Relaxed structures from a DFT study of P on O's site in SiO2 (P3221)

They can include metastable forms and reference structures, such as a clean host or a free molecule. Learned potentials proposed many of the starting structures, and made any amorphous part.

A periodic cell (O107PSi54, charge +1), relaxed in r2SCAN:
162
Lattice="7.3794 -4.2605 -10.8317 0 8.521 -10.8317 7.3794 4.2605 10.8317" pbc="T T T"
O 8.724 5.454 -17.44
O 5.635 3.62 -16.835
Si 6.207 2.239 -16.216
O 7.667 2.487 -15.585
O 7.661 6.022 -15.099
Si 6.194 6.25 -14.473
Si 8.673 1.979 -14.423
Si 11.155 6.237 -14.441
O 8.15 0.598 -13.77
O 5.658 4.887 -13.808
O 10.612 4.853 -13.826
O 6.226 7.411 -13.355
O 8.742 3.099 -13.259
O 11.208 7.345 -13.265
Si 7.206 -0.022 -12.614
Si 4.731 4.254 -12.635
Si 9.682 4.255 -12.646
O 6.265 1.118 -11.968
O 3.802 5.397 -11.987
O 8.736 5.403 -12.025
O 5.661 3.624 -11.466
O 10.633 3.672 -11.476
O 3.25 7.913 -11.484
O 8.115 7.893 -11.528
O 13.067 7.924 -11.458
O 8.117 -0.645 -11.426
Si 8.664 6.528 -10.869
Si 6.215 2.255 -10.824
Si 3.757 6.53 -10.832
Si 13.595 6.532 -10.822
O 7.686 2.498 -10.211
O 5.226 6.758 -10.211
O 10.127 6.773 -10.228
O 10.174 1.782 -9.688
O 7.683 6.028 -9.686
O 12.585 6.03 -9.665
O 2.758 6.051 -9.657
O 7.734 -2.594 -9.644
O 5.247 1.745 -9.613
Si 6.237 -2.498 -9.096
Si 8.719 2.03 -9.066
Si 11.107 6.232 -9.062
Si 1.299 6.28 -9.011
Si 6.228 6.276 -9.039
Si 3.797 2.031 -8.944
O 8.222 0.616 -8.416
O 10.588 4.842 -8.44
O 5.703 4.903 -8.375
O 13.089 8.938 -8.394
O 3.247 9.144 -8.37
O 8.188 9.159 -8.383
O 8.747 3.109 -7.869
O 6.298 7.404 -7.886
O 3.905 3.123 -7.763
O 11.134 7.307 -7.847
O 1.361 7.399 -7.844
P 5.581 -0.979 -7.607
Si 9.676 4.267 -7.237
Si 4.769 4.356 -7.176
Si 12.086 8.42 -7.203
Si 2.296 8.547 -7.209
Si 7.236 8.538 -7.231
Si 7.358 0.258 -7.117
O 11.187 1.143 -6.56
O 8.738 5.412 -6.599
O 13.646 5.421 -6.583
O 3.791 5.509 -6.619
O 11.166 9.62 -6.622
O 6.296 9.684 -6.597
O 6.636 1.542 -6.508
O 10.614 3.662 -6.07
O 8.169 7.918 -6.066
O 8.15 -0.591 -6.014
O 0.757 3.674 -6.035
O 3.195 7.969 -5.997
O 5.685 3.876 -5.928
Si 3.692 -2.07 -5.423
Si 8.695 -1.998 -5.4
Si 1.282 2.287 -5.41
Si 11.118 2.28 -5.411
Si 8.678 6.527 -5.426
Si 3.737 6.572 -5.396
Si 6.286 2.535 -5.281
O 5.216 -1.819 -4.887
O 10.147 -1.759 -4.768
O 2.746 2.507 -4.777
O 12.572 2.507 -4.756
O 10.146 6.732 -4.787
O 5.198 6.795 -4.752
O 7.663 2.816 -4.508
O 5.222 1.819 -4.297
O 10.083 1.797 -4.265
O 7.671 6.048 -4.258
O 2.749 6.013 -4.244
O 12.599 5.984 -4.216
O 10.156 10.185 -4.213
O 5.235 10.274 -4.25
Si 3.764 2.019 -3.622
Si 13.585 1.99 -3.608
Si 11.129 6.238 -3.604
Si 6.215 6.272 -3.606
Si 8.684 10.485 -3.597
Si 8.69 2.069 -3.506
O 3.27 0.62 -2.989
O 13.067 0.596 -2.982
O 8.097 0.652 -3.011
O 5.706 4.872 -2.984
O 10.606 4.854 -2.961
O 8.149 9.117 -2.945
O 8.774 11.632 -2.466
O 3.824 3.126 -2.447
O 13.654 3.092 -2.426
O 6.292 7.356 -2.405
O 11.183 7.365 -2.446
O 8.866 3.037 -2.23
Si 2.328 0 -1.829
Si 7.173 0.012 -1.845
Si 12.135 -0.014 -1.815
Si 4.766 4.272 -1.814
Si 7.224 8.508 -1.77
Si 9.754 4.277 -1.72
O 1.386 1.147 -1.188
O 6.242 1.147 -1.183
O 11.184 1.146 -1.202
O 3.841 5.432 -1.188
O 8.82 5.425 -1.097
O 6.293 9.67 -1.147
O 5.69 3.654 -0.639
O 10.75 3.708 -0.571
O 8.168 7.912 -0.597
Si 1.327 2.239 -0.002
Si 11.15 2.248 -0.028
Si 6.212 2.264 -0.013
Si 3.796 6.548 -0.022
Si 8.704 6.543 0.062
O 12.663 2.37 0.578
O 2.774 2.497 0.647
O 7.691 2.475 0.596
O 5.254 6.768 0.626
O 10.151 6.783 0.748
O 7.667 11.046 0.663
O 5.235 1.771 1.178
O 10.166 1.783 1.162
O 7.695 6.014 1.205
Si 3.776 2.004 1.82
Si 8.684 2.011 1.776
Si 6.224 6.266 1.818
O 5.688 4.891 2.462
O 8.159 9.155 2.46
O 10.703 4.884 2.561
O 8.731 3.17 2.901
O 3.825 3.124 2.983
O 6.28 7.393 2.973
Si 4.761 4.269 3.63
Si 9.637 4.269 3.641
Si 7.212 8.538 3.615
O 8.724 5.448 4.232
O 5.702 3.653 4.793
O 10.456 3.575 4.853
Si 6.235 2.263 5.417
O 7.706 2.469 6.05
O 7.663 6.022 6.577

A periodic cell (O47PSi24, charge +1), relaxed in r2SCAN:
72
Lattice="-4.9196 -8.521 0 -9.8392 0 0 0 0 -10.8317" pbc="T T T"
Si -3.703 -6.19 -10.781
Si -10.885 -2.158 -10.728
O -7.138 -6.185 -10.538
O -4.519 -1.685 -10.322
O -12.049 -6.031 -10.193
O -9.493 -2.134 -9.889
O -9.564 -6.887 -9.803
O -6.891 -2.565 -9.759
O -2.159 -2.68 -9.692
O -4.733 -6.419 -9.541
Si -6.305 -6.45 -9.2
Si -10.96 -6.492 -9.106
Si -3.597 -2.257 -9.125
Si -8.238 -2.348 -8.941
O -4.257 -3.58 -8.472
O -6.649 -7.813 -8.405
O -11.463 -7.765 -8.268
O -10.705 -5.221 -8.129
O -8.397 -3.862 -8.093
O -3.482 -1.158 -7.955
O -8.16 -1.237 -7.8
P -7.023 -5.027 -7.593
Si -7.565 -8.505 -7.257
Si -9.849 -4.296 -7.171
Si -5.168 -3.924 -7.195
Si -12.403 -8.433 -7.146
O -10.588 -2.931 -6.815
O -13.561 -7.411 -6.69
O -8.611 -7.496 -6.545
O -5.695 -2.599 -6.483
O -4.388 -4.932 -6.219
O -1.641 -0.563 -6.134
O -9.315 -5.022 -5.861
O -6.61 -0.304 -5.842
Si -3.802 -6.275 -5.538
Si -10.93 -1.953 -5.542
Si -8.728 -6.448 -5.311
Si -5.995 -1.657 -5.209
O -12.164 -6.013 -4.945
O -9.569 -1.688 -4.732
O -7.305 -6.243 -4.608
O -2.222 -2.646 -4.616
O -4.591 -1.444 -4.454
O -4.748 -6.771 -4.343
O -9.794 -6.94 -4.216
O -7.075 -2.346 -4.224
Si -11.251 -6.488 -3.692
Si -3.499 -2.35 -3.662
Si -6.141 -6.609 -3.558
Si -8.557 -2.226 -3.587
O -4.154 -3.751 -3.19
O -9.039 -3.673 -3.068
O -11.887 -7.751 -2.926
O -6.425 -8.012 -2.825
O -11.14 -5.238 -2.678
O -6.044 -5.416 -2.477
O -3.066 -1.547 -2.343
O -8.571 -1.202 -2.333
Si -10.03 -4.318 -1.968
Si -5.047 -4.271 -1.939
Si -12.631 -8.503 -1.717
Si -2.396 -0.235 -1.709
O -5.902 -3.039 -1.326
O -8.507 -7.772 -1.231
O -10.766 -3.16 -1.138
O -13.597 -7.486 -0.918
O -9.168 -5.2 -0.943
O -4.096 -4.859 -0.767
O -6.622 -0.582 -0.669
O -1.463 -0.695 -0.456
Si -8.629 -6.52 -0.237
Si -5.969 -1.956 -0.137

A periodic cell (O107PSi54, charge +1), relaxed in r2SCAN:
162
Lattice="7.3794 -4.2605 -10.8317 0 8.521 -10.8317 7.3794 4.2605 10.8317" pbc="T T T"
O 8.718 5.433 -17.472
O 5.688 3.65 -16.886
Si 6.225 2.266 -16.25
Si 3.668 6.413 -16.133
O 7.689 2.499 -15.62
O 7.612 6.036 -15.147
Si 11.07 6.211 -14.561
Si 8.69 1.995 -14.456
Si 6.196 6.241 -14.413
O 10.523 4.827 -13.942
O 8.196 0.584 -13.85
O 5.725 4.841 -13.775
O 11.237 7.264 -13.357
O 8.708 3.084 -13.26
O 6.292 7.363 -13.258
Si 7.26 -0.048 -12.699
Si 9.66 4.26 -12.697
Si 4.744 4.24 -12.64
O 6.313 1.104 -12.059
O 8.76 5.443 -12.071
O 3.819 5.385 -11.992
O 8.171 -0.633 -11.5
O 5.659 3.6 -11.47
O 10.633 3.69 -11.535
O 3.257 7.9 -11.479
O 8.172 7.94 -11.484
O 13.05 7.861 -11.536
Si 6.298 2.241 -10.913
Si 8.706 6.539 -10.884
Si 8.668 -1.985 -10.783
Si 3.769 6.516 -10.836
O 7.758 2.533 -10.304
O 5.234 6.734 -10.204
O 10.168 6.772 -10.243
O 5.369 1.725 -9.672
O 10.185 1.807 -9.693
O 2.763 6.02 -9.673
O 7.715 6.004 -9.724
O 12.623 6.076 -9.625
O 7.654 -2.34 -9.546
Si 6.082 -2.296 -9.195
Si 8.718 2.06 -9.093
Si 6.276 6.288 -9.056
Si 1.306 6.279 -9.031
Si 11.138 6.28 -9.048
Si 3.99 1.976 -8.911
O 8.141 0.685 -8.446
O 10.612 4.899 -8.414
O 3.254 9.118 -8.399
O 5.774 4.933 -8.332
O 8.316 9.223 -8.331
O 13.055 9.17 -8.347
O 3.856 0.454 -8.088
O 6.382 7.46 -7.955
O 8.741 3.16 -7.914
O 11.168 7.395 -7.876
O 4.023 3.104 -7.773
O 1.389 7.365 -7.837
P 5.309 -0.824 -7.639
Si 7.3 8.576 -7.251
Si 7.182 0.299 -7.212
Si 9.676 4.292 -7.247
Si 4.826 4.381 -7.152
Si 2.306 8.539 -7.224
Si 12.099 8.509 -7.195
O 6.349 9.738 -6.673
O 11.142 1.121 -6.566
O 6.509 1.594 -6.561
O 8.736 5.428 -6.593
O 13.661 5.423 -6.596
O 3.826 5.525 -6.62
O 11.127 9.601 -6.509
O 7.975 -0.633 -6.164
O 0.79 3.677 -6.085
O 10.609 3.656 -6.092
O 8.159 7.931 -6.046
O 3.236 7.987 -6.02
O 5.68 3.912 -5.862
Si 8.6 -1.974 -5.484
Si 1.356 2.301 -5.484
Si 11.11 2.273 -5.431
Si 8.685 6.542 -5.421
Si 3.776 6.6 -5.397
Si 6.248 2.529 -5.27
O 10.05 -1.691 -4.833
O 12.582 2.48 -4.813
O 10.161 6.769 -4.812
O 5.117 -1.797 -4.683
O 2.746 2.571 -4.727
O 5.23 6.82 -4.726
O 7.668 2.738 -4.567
O 5.125 10.203 -4.406
O 5.195 1.82 -4.264
O 10.102 1.806 -4.259
O 2.779 6.055 -4.252
O 12.612 6.018 -4.248
O 7.701 6.054 -4.233
O 10.075 10.129 -4.148
Si 13.632 1.928 -3.714
Si 3.743 2.037 -3.572
Si 6.24 6.258 -3.585
Si 11.139 6.256 -3.636
Si 8.688 2.042 -3.532
Si 8.621 10.463 -3.535
O 13.107 0.551 -3.05
O 8.115 0.628 -3.011
O 5.707 4.848 -2.999
O 10.592 4.867 -3.019
O 3.176 0.667 -2.939
O 8.117 9.088 -2.878
O 13.767 3.038 -2.543
O 3.833 3.123 -2.387
O 11.191 7.354 -2.449
O 8.723 11.622 -2.416
O 8.812 3.06 -2.29
O 6.338 7.278 -2.323
Si 12.143 -0.082 -1.916
Si 2.269 -0.007 -1.767
Si 7.214 0.013 -1.814
Si 4.79 4.278 -1.795
Si 9.749 4.263 -1.786
Si 7.266 8.433 -1.679
O 11.101 1.049 -1.388
O 6.279 1.164 -1.181
O 3.871 5.448 -1.184
O 1.314 1.089 -1.053
O 8.848 5.39 -1.088
O 6.321 9.575 -1.045
O 10.761 3.638 -0.686
O 5.733 3.676 -0.628
O 8.275 7.855 -0.534
Si 11.142 2.147 -0.217
Si 6.237 2.275 -0.007
Si 3.793 6.582 -0.038
Si 6.232 10.786 0.014
Si 8.726 6.45 0.117
O 12.679 2.204 0.267
O 7.713 2.484 0.617
O 5.241 6.828 0.623
O 2.759 2.498 0.659
O 7.686 11.09 0.651
O 10.147 6.487 0.922
O 10.212 1.716 1.032
O 5.237 1.79 1.167
O 7.644 5.957 1.196
Si 8.783 2.022 1.721
Si 3.773 1.991 1.812
Si 6.187 6.269 1.808
O 5.619 4.901 2.434
O 8.142 9.147 2.412
O 8.983 3.272 2.745
O 3.816 3.089 2.998
O 6.284 7.378 2.978
Si 4.729 4.263 3.621
Si 7.214 8.542 3.588
Si 9.828 4.24 3.679
O 9.029 5.566 4.072
O 5.713 3.674 4.768
O 10.385 3.541 4.996
Si 6.205 2.26 5.381
O 7.625 2.445 6.122
O 7.67 5.912 6.378

A periodic cell (O47PSi24, charge +1), relaxed in r2SCAN:
72
Lattice="-4.9196 -8.521 0 -9.8392 0 0 0 0 -10.8317" pbc="T T T"
O -12.062 -6.01 -10.274
O -4.655 -1.813 -10.252
O -7.076 -6.034 -10.153
O -9.511 -1.803 -10.096
O -2.169 -2.522 -9.827
O -4.622 -6.832 -9.66
O -9.579 -6.714 -9.726
O -7.058 -2.616 -9.61
Si -3.608 -2.332 -9.15
Si -6.102 -6.745 -9.064
Si -11.055 -6.5 -9.109
Si -8.501 -2.3 -8.948
O -11.54 -7.89 -8.452
O -4.111 -3.746 -8.501
O -6.619 -8.134 -8.446
O -9.008 -3.69 -8.273
O -11.022 -5.367 -7.954
O -3.551 -1.302 -7.907
O -8.377 -1.185 -7.784
P -6.682 -5.285 -7.474
Si -12.423 -8.467 -7.229
Si -10.08 -4.3 -7.21
Si -2.673 -0.141 -7.247
Si -4.873 -4.041 -7.113
O -8.573 -7.507 -6.659
O -13.393 -7.306 -6.647
O -10.987 -3.121 -6.604
O -5.592 -2.735 -6.541
O -9.276 -5.025 -6.007
O -3.976 -4.803 -6.02
O -1.741 -0.648 -6.037
O -6.549 -0.4 -5.999
Si -8.62 -6.397 -5.475
Si -13.368 -6.25 -5.422
Si -1.182 -2.028 -5.408
Si -5.955 -1.74 -5.328
O -7.037 -6.135 -5.051
O -11.914 -6.118 -4.76
O -9.545 -1.791 -4.818
O -4.582 -1.468 -4.541
O -4.596 -6.722 -4.307
O -7.036 -2.433 -4.349
O -9.448 -6.874 -4.182
O -2.179 -2.538 -4.246
Si -6.082 -6.522 -3.736
Si -8.497 -2.26 -3.679
Si -10.922 -6.576 -3.562
Si -3.581 -2.219 -3.513
O -6.618 -7.878 -3.055
O -8.953 -3.674 -3.051
O -4.198 -3.608 -2.978
O -11.451 -7.926 -2.867
O -6.124 -5.338 -2.641
O -10.846 -5.393 -2.468
O -8.464 -1.148 -2.511
O -3.385 -1.221 -2.267
Si -5.184 -4.26 -1.877
Si -9.898 -4.233 -1.866
Si -7.417 -8.496 -1.784
Si -7.564 -0.026 -1.789
O -10.791 -3.04 -1.25
O -13.462 -7.402 -1.211
O -8.379 -7.368 -1.154
O -6.121 -3.131 -1.207
O -4.319 -4.947 -0.693
O -8.982 -4.838 -0.673
O -6.733 -0.666 -0.558
O -1.478 -0.518 -0.644
Si -3.689 -6.284 -0.053
Si -8.537 -6.236 -0.024
Si -6.14 -2.055 0.001
Si -10.91 -1.97 -0.047

A periodic cell (O107PSi54, charge +1), relaxed in r2SCAN:
162
Lattice="7.3794 -4.2605 -10.8317 0 8.521 -10.8317 7.3794 4.2605 10.8317" pbc="T T T"
O 8.74 5.441 -17.434
O 5.635 3.603 -16.845
Si 6.216 2.225 -16.22
O 7.676 2.474 -15.59
O 7.682 6.038 -15.103
Si 6.204 6.26 -14.504
Si 8.681 1.97 -14.423
Si 11.181 6.235 -14.427
O 8.16 0.593 -13.758
O 5.663 4.908 -13.822
O 10.634 4.854 -13.808
O 6.21 7.442 -13.407
O 8.753 3.099 -13.27
O 11.22 7.353 -13.258
Si 4.733 4.269 -12.652
Si 7.203 -0.021 -12.609
Si 9.688 4.252 -12.643
O 6.262 1.127 -11.976
O 3.802 5.41 -12.001
O 8.731 5.395 -12.032
O 5.659 3.633 -11.483
O 10.626 3.668 -11.464
O 3.248 7.921 -11.476
O 8.085 7.875 -11.542
O 13.083 7.927 -11.453
O 8.096 -0.656 -11.413
Si 8.65 6.519 -10.876
Si 6.202 2.263 -10.831
Si 3.755 6.532 -10.835
Si 13.593 6.526 -10.823
O 7.672 2.504 -10.211
O 5.224 6.757 -10.214
O 10.112 6.772 -10.233
O 7.721 -2.632 -9.651
O 10.155 1.76 -9.699
O 2.756 6.046 -9.662
O 7.676 6.015 -9.69
O 12.568 6.016 -9.682
O 5.23 1.75 -9.628
Si 6.235 -2.538 -9.075
Si 8.702 2.013 -9.073
Si 11.091 6.21 -9.075
Si 1.3 6.264 -9.007
Si 6.222 6.266 -9.042
Si 3.784 2.024 -8.947
O 10.569 4.812 -8.469
O 8.191 0.597 -8.438
O 5.689 4.889 -8.389
O 13.063 8.886 -8.42
O 3.243 9.122 -8.379
O 8.177 9.145 -8.392
O 8.741 3.077 -7.862
O 6.292 7.386 -7.882
O 3.905 3.103 -7.755
O 11.119 7.262 -7.839
O 1.363 7.379 -7.833
P 5.601 -1.021 -7.582
Si 9.675 4.243 -7.248
Si 4.773 4.338 -7.18
Si 12.072 8.383 -7.212
Si 2.303 8.528 -7.208
Si 7.237 8.52 -7.233
Si 7.371 0.234 -7.11
O 11.193 1.116 -6.55
O 8.742 5.388 -6.601
O 13.655 5.407 -6.586
O 3.796 5.487 -6.615
O 11.153 9.588 -6.637
O 6.302 9.662 -6.585
O 6.645 1.512 -6.494
O 10.628 3.644 -6.089
O 8.181 7.898 -6.078
O 8.211 -0.587 -6.021
O 0.765 3.66 -6.036
O 3.21 7.953 -6.001
O 5.707 3.862 -5.944
Si 3.696 -2.089 -5.449
Si 8.729 -2.001 -5.402
Si 1.29 2.275 -5.405
Si 11.132 2.269 -5.416
Si 8.69 6.51 -5.435
Si 3.748 6.554 -5.396
Si 6.304 2.526 -5.282
O 5.244 -1.84 -4.953
O 10.182 -1.776 -4.767
O 2.762 2.493 -4.791
O 12.591 2.499 -4.77
O 10.162 6.716 -4.804
O 5.211 6.777 -4.758
O 7.683 2.815 -4.515
O 5.239 1.823 -4.29
O 10.106 1.804 -4.255
O 7.688 6.04 -4.259
O 2.758 6.002 -4.243
O 12.612 5.975 -4.215
O 10.188 10.185 -4.211
O 5.266 10.271 -4.227
Si 3.776 2.02 -3.626
Si 13.593 1.994 -3.607
Si 11.14 6.237 -3.611
Si 6.231 6.268 -3.609
Si 8.71 10.481 -3.6
Si 8.707 2.076 -3.505
O 3.287 0.624 -2.984
O 13.075 0.602 -2.978
O 8.113 0.661 -3.007
O 5.726 4.872 -2.976
O 10.619 4.862 -2.95
O 8.175 9.117 -2.939
O 3.824 3.138 -2.461
O 11.188 7.383 -2.472
O 8.792 11.635 -2.474
O 13.646 3.101 -2.429
O 6.302 7.364 -2.419
O 8.877 3.044 -2.229
Si 7.165 0.017 -1.863
Si 2.336 0.006 -1.831
Si 12.149 -0.008 -1.807
Si 4.769 4.276 -1.818
Si 7.231 8.512 -1.776
Si 9.762 4.284 -1.714
O 1.39 1.151 -1.195
O 6.234 1.151 -1.197
O 11.214 1.157 -1.181
O 3.841 5.44 -1.2
O 6.298 9.676 -1.159
O 8.824 5.431 -1.095
O 5.675 3.652 -0.634
O 10.759 3.717 -0.564
O 8.156 7.914 -0.589
Si 1.314 2.228 0.003
Si 6.2 2.258 -0.019
Si 11.154 2.26 -0.008
Si 3.786 6.54 -0.019
Si 8.697 6.546 0.066
O 12.654 2.395 0.634
O 7.676 2.468 0.594
O 5.24 6.754 0.637
O 2.753 2.496 0.665
O 7.659 11.031 0.676
O 10.139 6.798 0.753
O 5.221 1.755 1.165
O 10.151 1.786 1.16
O 7.687 6.003 1.201
Si 3.769 1.988 1.821
Si 8.669 2.003 1.774
Si 6.219 6.25 1.821
O 5.687 4.872 2.466
O 10.671 4.88 2.545
O 8.167 9.134 2.459
O 8.71 3.156 2.906
O 3.833 3.098 2.995
O 6.283 7.377 2.977
Si 4.768 4.246 3.637
Si 9.624 4.257 3.633
Si 7.218 8.521 3.616
O 8.712 5.424 4.248
O 5.716 3.634 4.798
O 10.46 3.556 4.832
Si 6.254 2.248 5.424
O 7.734 2.454 6.041
O 7.681 6.03 6.599

A periodic cell (O47PSi24, charge +3), relaxed in r2SCAN:
72
Lattice="-4.9196 -8.521 0 -9.8392 0 0 0 0 -10.8317" pbc="T T T"
Si -10.896 -2.018 -10.719
O -7.231 -6.439 -10.348
O -4.627 -1.562 -10.178
O -12.162 -6.055 -10.044
O -9.472 -1.769 -9.992
Si -6.232 -7.599 -9.886
O -4.762 -6.987 -9.87
O -9.703 -6.89 -9.739
O -2.207 -2.5 -9.694
O -6.903 -2.66 -9.552
P -6.016 -4.258 -9.186
Si -3.635 -2.147 -9.057
Si -11.085 -6.596 -8.97
Si -8.479 -2.349 -8.855
O -6.602 -8.248 -8.496
O -4.462 -3.554 -8.529
O -8.914 -3.816 -8.396
O -11.542 -7.989 -8.312
O -10.901 -5.466 -7.836
O -8.259 -1.34 -7.66
O -3.564 -1.288 -7.719
Si -9.931 -4.353 -7.206
Si -2.571 -0.105 -7.171
Si -5.234 -4.082 -7.054
Si -7.468 -0.045 -7.066
O -10.81 -3.111 -6.676
O -8.352 -7.395 -6.617
O -13.459 -7.496 -6.535
O -4.291 -5.041 -6.251
O -5.883 -2.884 -6.302
O -8.985 -4.922 -6.044
O -1.601 -0.66 -6.025
O -6.485 -0.446 -5.847
Si -8.518 -6.325 -5.397
Si -3.663 -6.328 -5.428
Si -10.877 -2.059 -5.44
Si -5.934 -1.763 -5.109
O -12.042 -6.001 -4.833
O -9.41 -1.826 -4.819
O -7.083 -6.089 -4.705
O -4.457 -1.571 -4.498
O -9.583 -6.796 -4.288
O -2.038 -2.617 -4.291
O -4.618 -6.721 -4.201
O -6.941 -2.349 -4.006
Si -11.036 -6.491 -3.65
Si -8.49 -2.239 -3.56
Si -6.061 -6.502 -3.536
Si -3.416 -2.34 -3.517
O -11.518 -7.884 -2.959
O -4.066 -3.713 -2.978
O -8.977 -3.644 -2.94
O -6.508 -7.887 -2.807
O -10.967 -5.326 -2.508
O -6.023 -5.366 -2.383
O -8.582 -1.09 -2.416
O -3.139 -1.423 -2.189
Si -12.525 -8.469 -1.851
Si -9.981 -4.243 -1.84
Si -5.037 -4.239 -1.805
Si -2.572 -0.01 -1.745
O -13.419 -7.26 -1.29
O -8.678 -7.579 -1.247
O -5.919 -3.014 -1.178
O -10.793 -2.992 -1.139
O -9.127 -4.97 -0.658
O -4.169 -4.824 -0.556
O -6.795 -0.585 -0.556
O -1.559 -0.37 -0.285
Si -8.757 -6.426 -0.104
Si -6.029 -1.879 -0.07
Si -3.668 -6.269 -0.038

A periodic cell (O107PSi54, charge +3), relaxed in r2SCAN:
162
Lattice="7.3794 -4.2605 -10.8317 0 8.521 -10.8317 7.3794 4.2605 10.8317" pbc="T T T"
O 8.788 5.415 -17.348
O 5.75 3.63 -16.903
Si 6.276 2.261 -16.221
O 7.733 2.509 -15.58
O 7.692 6.066 -15.027
Si 8.729 2.01 -14.411
Si 11.165 6.222 -14.446
Si 6.218 6.267 -14.4
O 8.205 0.615 -13.782
O 10.595 4.848 -13.839
O 5.724 4.896 -13.697
O 6.237 7.441 -13.297
O 8.746 3.102 -13.211
O 11.408 7.215 -13.161
Si 7.258 -0.014 -12.658
Si 4.677 4.299 -12.625
Si 9.681 4.283 -12.628
O 6.335 1.159 -11.981
O 3.746 5.443 -11.999
O 8.754 5.456 -12.03
O 8.126 -0.665 -11.452
O 3.207 7.946 -11.466
O 8.116 7.946 -11.486
O 5.501 3.622 -11.368
O 10.62 3.719 -11.428
O 13.094 8.125 -11.196
Si 6.268 2.329 -10.903
Si 8.644 6.563 -10.856
Si 11.173 2.327 -10.827
Si 3.722 6.562 -10.825
Si 13.61 6.48 -10.733
O 7.683 2.654 -10.22
O 5.193 6.762 -10.208
O 10.09 6.803 -10.168
O 7.593 -2.859 -10.009
O 10.126 1.798 -9.67
O 7.648 6.006 -9.712
O 12.498 5.971 -9.717
O 2.723 6.063 -9.657
O 5.406 1.588 -9.522
P 6.339 0.03 -9.177
Si 8.706 2.17 -9.078
Si 6.201 6.26 -9.052
Si 11.048 6.203 -9.02
Si 3.778 1.983 -8.899
Si 1.311 6.267 -8.924
O 7.868 0.758 -8.499
O 13.12 8.771 -8.55
O 10.515 4.806 -8.418
O 5.68 4.86 -8.425
O 8.141 9.101 -8.386
O 3.232 9.1 -8.339
O 6.269 7.338 -7.859
O 3.973 3.067 -7.752
O 8.72 3.061 -7.762
O 11.172 7.251 -7.794
O 1.389 7.346 -7.732
Si 12.177 8.395 -7.264
Si 4.813 4.34 -7.171
Si 7.199 8.488 -7.222
Si 7.082 0.188 -7.055
Si 9.674 4.249 -7.15
Si 2.336 8.51 -7.138
O 11.362 9.683 -6.748
O 11.197 1.124 -6.587
O 3.834 5.46 -6.567
O 6.259 9.654 -6.63
O 8.724 5.375 -6.522
O 13.703 5.387 -6.538
O 6.295 1.365 -6.392
O 8.049 -0.68 -6.163
O 3.299 -0.674 -6.057
O 0.819 3.619 -6.03
O 10.657 3.629 -6.038
O 5.791 3.859 -5.976
O 3.285 7.948 -5.966
O 8.128 7.887 -6.042
Si 3.817 -2.09 -5.485
Si 8.688 -1.995 -5.365
Si 1.363 2.243 -5.399
Si 11.171 2.231 -5.409
Si 8.677 6.526 -5.379
Si 3.81 6.553 -5.359
Si 6.301 2.534 -5.239
O 5.258 -1.841 -4.804
O 12.64 2.414 -4.773
O 2.82 2.494 -4.757
O 10.17 6.757 -4.81
O 10.12 -1.651 -4.689
O 7.8 2.682 -4.701
O 5.275 6.779 -4.731
O 10.166 10.126 -4.382
O 5.212 10.248 -4.301
O 10.181 1.75 -4.221
O 2.818 6.038 -4.191
O 7.725 6.054 -4.158
O 12.645 6.066 -4.212
O 5.325 2.004 -4.097
Si 8.74 10.458 -3.694
Si 13.659 1.977 -3.609
Si 3.809 2.067 -3.554
Si 11.159 6.281 -3.629
Si 8.746 2.043 -3.545
Si 6.252 6.293 -3.539
O 3.43 0.596 -3.014
O 8.134 0.656 -2.998
O 10.662 4.891 -2.969
O 8.213 9.118 -2.971
O 13.163 0.617 -2.853
O 5.706 4.905 -2.916
O 8.883 11.618 -2.577
O 13.682 3.127 -2.467
O 11.17 7.405 -2.463
O 3.752 3.173 -2.376
O 6.312 7.417 -2.362
O 8.837 3.105 -2.331
Si 2.414 -0.013 -1.924
Si 12.111 0.017 -1.817
Si 7.186 0.056 -1.823
Si 4.731 4.309 -1.769
Si 9.756 4.304 -1.775
Si 7.293 8.556 -1.778
O 1.466 1.198 -1.414
O 11.01 1.058 -1.295
O 6.274 1.222 -1.194
O 3.808 5.485 -1.162
O 6.401 9.804 -1.178
O 8.857 5.458 -1.107
O 5.63 3.695 -0.579
O 10.73 3.657 -0.63
O 8.223 7.965 -0.583
Si 1.313 2.157 -0.138
Si 10.995 2.165 -0.105
Si 6.159 2.292 0.01
Si 8.75 6.572 0.053
O 12.523 2.08 0.461
O 2.627 2.432 0.723
O 7.594 2.534 0.701
O 10.251 6.75 0.715
O 5.239 6.789 0.674
O 7.612 11.102 0.811
Si 13.478 0.855 0.865
O 5.139 1.72 1.122
O 10.035 1.721 1.085
O 7.736 6.074 1.204
Si 3.719 1.96 1.828
Si 8.613 1.977 1.812
Si 6.251 6.263 1.829
O 5.716 4.871 2.441
O 10.731 4.808 2.487
O 8.168 9.114 2.469
O 3.816 3.117 2.955
O 8.785 3.09 2.972
O 6.298 7.361 3.014
Si 4.774 4.248 3.6
Si 9.72 4.205 3.641
Si 7.247 8.494 3.653
O 8.838 5.399 4.25
O 5.704 3.636 4.773
Si 6.227 2.235 5.377
O 7.697 2.438 6.011
O 7.733 5.978 6.588
